Trigonal Hf3VS8 from first principles

This crystal was derived from Hf3VTe8 (C2/m) by replacing Te by S.

VASP relaxed the cell in rev-vdW-DF2, with PBE PAW potentials (S, V_sv, Hf_pv), a 500 eV cutoff, Gaussian smearing of 0.1 eV. That geometry also served for MN15-L (VASP) and r2SCAN+D3(BJ) (GPAW).

Computing times, on virtual CPUs of a shared Intel Xeon server
Method | k-points | One run
rev-vdW-DF2 (VASP) | 5×5×5 | not given
MN15-L (VASP) | 5×5×5 | not given
r2SCAN+D3(BJ) (GPAW) | 5×5×5 | 8.5 min on 8 CPUs
HSE06+D3(BJ) (VASP) | 3×3×3 | not given
PBEsol+DMFT (w2dynamics) | 6×6×6 | not given
One run is the wall time to compute the 12-atom cell from scratch, at fixed geometry with those k-points, plus any analysis of its bands, orbitals and charges, which differs between methods. DMFT's k-points and times are for primitive cells, which can have fewer atoms, and one run covers its bands and all the iterations of its loop.

In a related crystal, the spin moment per atom and density of states within 0.4 eV of E_F still moved on a denser k-mesh. The formation energy's elemental references include the S8 molecule. MN15-L is a nonseparable meta-GGA of the Minnesota family, fitted mostly to molecules. The density of states is a broadened average over interpolated bands, and can be 20% or more from the value at the Fermi level itself. The spins were started parallel, and another order may lie lower.

The crystal is trigonal (R-3m). Its primitive cell in fractional coordinates:
a, b, c = 7.064, 7.064, 7.203 Å; α, β, γ = 119.36°, 119.36°, 60°
V 0.5 0.5 0
S 0.2502 0.2502 0.2506
S 0.7498 0.7498 0.7494
S 0.2604 0.2604 0.7584
S 0.7396 0.7396 0.2416
S 0.7377 0.2604 0.7584
S 0.2623 0.7396 0.2416
S 0.7396 0.2623 0.2416
S 0.2604 0.7377 0.7584
Hf 0 0 0
Hf 0 0.5 0
Hf 0.5 0 0

Property | rev-vdW-DF2 | MN15-L | r2SCAN+D3(BJ)
Formation energy (eV/atom) | −1.490 | n/a | n/a
Spin moment per atom (μB) | 0.08 | 0.08 | 0.08
Volume per atom (Å³) | 21.38 | n/a | n/a
Density of states within 0.4 eV of E_F (states/eV per atom) | 0.33 | 0.29 | 0.27

It has no band gap in rev-vdW-DF2, and the states at the Fermi level are mainly V d and S p. Dynamical mean-field theory (PBEsol+DMFT in w2dynamics; U = 4.9 eV and J = 0.64 eV on V d; a static U of 3 eV on S p) describes the paramagnet at 600 K. Such results depend on U and J, and some true Mott insulators stay metals. The paramagnet is a metal whose quasiparticles are damped, so its mass enhancement is rough. It has a mass enhancement of 1.8 and unscreened d moments of up to 1.0 μB.